Relaxed structures: Hf3Cu4Ge2

One point defect at a time was put into Hf3Cu4Ge2: Cu vacancy (9-fold site); Hf vacancy; C interstitial. The perfect cell has 27 atoms. Its lattice was held, and the atoms relaxed.

Hf3Cu4Ge2 (P-62m), relaxed in LDA (VASP):
{"group": "P-62m", "cell": {"a": 6.241, "c": 3.926}, "sites": [["Cu", "1b", 0, 0, 0.5], ["Cu", "3f", 0, 0.7609, 0], ["Ge", "2c", "1/3", "2/3", 0], ["Hf", "3g", 0, 0.41, 0.5]]}

A neutral Cu vacancy (9-fold site) in Hf3Cu4Ge2 (P-62m), 27-atom cell, relaxed in LDA (VASP):
{"group": "R3m", "cell": {"a": 10.809, "c": 11.777}, "sites": [["Cu", "3a", 0, 0, 0.5007], ["Cu", "3a", 0, 0, 0.8318], ["Cu", "9b", 0.1564, 0.0782, 0.0011], ["Cu", "9b", 0.1578, 0.0789, 0.3353], ["Cu", "9b", 0.1623, 0.0812, 0.6642], ["Ge", "18c", 0.0028, 0.3337, 0], ["Hf", "9b", 0.0608, 0.5304, 0.1672], ["Hf", "9b", 0.0609, 0.5305, 0.4978], ["Hf", "9b", 0.0877, 0.5439, 0.8348]]}

A neutral Hf vacancy in Hf3Cu4Ge2 (P-62m), 27-atom cell, relaxed in LDA (VASP):
26
Lattice="6.2407 0 3.9256 -3.1203 5.4046 3.9256 -3.1203 -5.4046 3.9256" pbc="T T T"
Cu -0.001 0.002 1.976
Ge -0.006 -3.59 3.929
Ge 3.112 -1.79 3.929
Cu -0.776 -1.283 3.926
Cu 1.499 0.03 3.926
Cu -0.739 1.28 3.944
Hf -1.859 -3.197 5.911
Hf 1.246 -2.158 5.875
Hf -2.606 0.007 5.854
Cu -0.027 0.046 5.903
Hf 3.698 0.011 5.911
Hf 1.297 2.26 5.854
Hf -1.841 3.189 5.901
Cu 2.404 -4.165 7.774
Ge -3.206 -1.796 7.784
Cu -0.788 -1.279 7.805
Cu 1.502 0.043 7.805
Ge 3.158 1.878 7.784
Ge 0.068 -3.544 7.904
Ge 3.035 -1.831 7.904
Cu -4.752 0.026 7.906
Cu -0.733 1.27 7.92
Cu 2.354 4.128 7.906
Cu 0.174 -0.301 9.804
Hf -2.49 0.012 9.815
Hf 1.234 2.162 9.815

A neutral C interstitial in Hf3Cu4Ge2 (P-62m), 27-atom cell, relaxed in LDA (VASP):
28
Lattice="6.2407 0 3.9256 -3.1203 5.4046 3.9256 -3.1203 -5.4046 3.9256" pbc="T T T"
Cu -0.075 -0.029 1.969
Ge -0.128 -3.616 3.88
Ge 3.058 -1.776 3.88
Cu -0.815 -1.309 3.927
Cu 1.404 -0.028 3.927
Cu -0.808 1.24 3.95
Ge 3.017 1.753 3.944
Ge -0.042 3.541 3.953
C 2.248 -4.052 5.871
Hf -1.891 -3.232 5.888
Hf 1.186 -2.212 5.882
Hf -2.664 -0.05 5.925
Hf 3.607 -0.058 5.888
Cu -0.093 0.003 5.891
Hf 1.238 2.203 5.925
Hf -1.914 3.157 5.883
Cu -0.807 -1.348 7.81
Cu 1.434 -0.055 7.81
Cu -0.826 1.272 7.796
Cu 2.319 -4.175 7.871
Ge 3.077 -1.816 7.869
Cu -4.796 -0.076 7.897
Ge 3.058 1.728 7.878
Cu 2.327 4.037 7.897
Hf 1.309 -2.425 9.825
Cu 0.075 -0.289 9.815
Hf -2.594 0.028 9.78
Hf 1.135 2.181 9.78
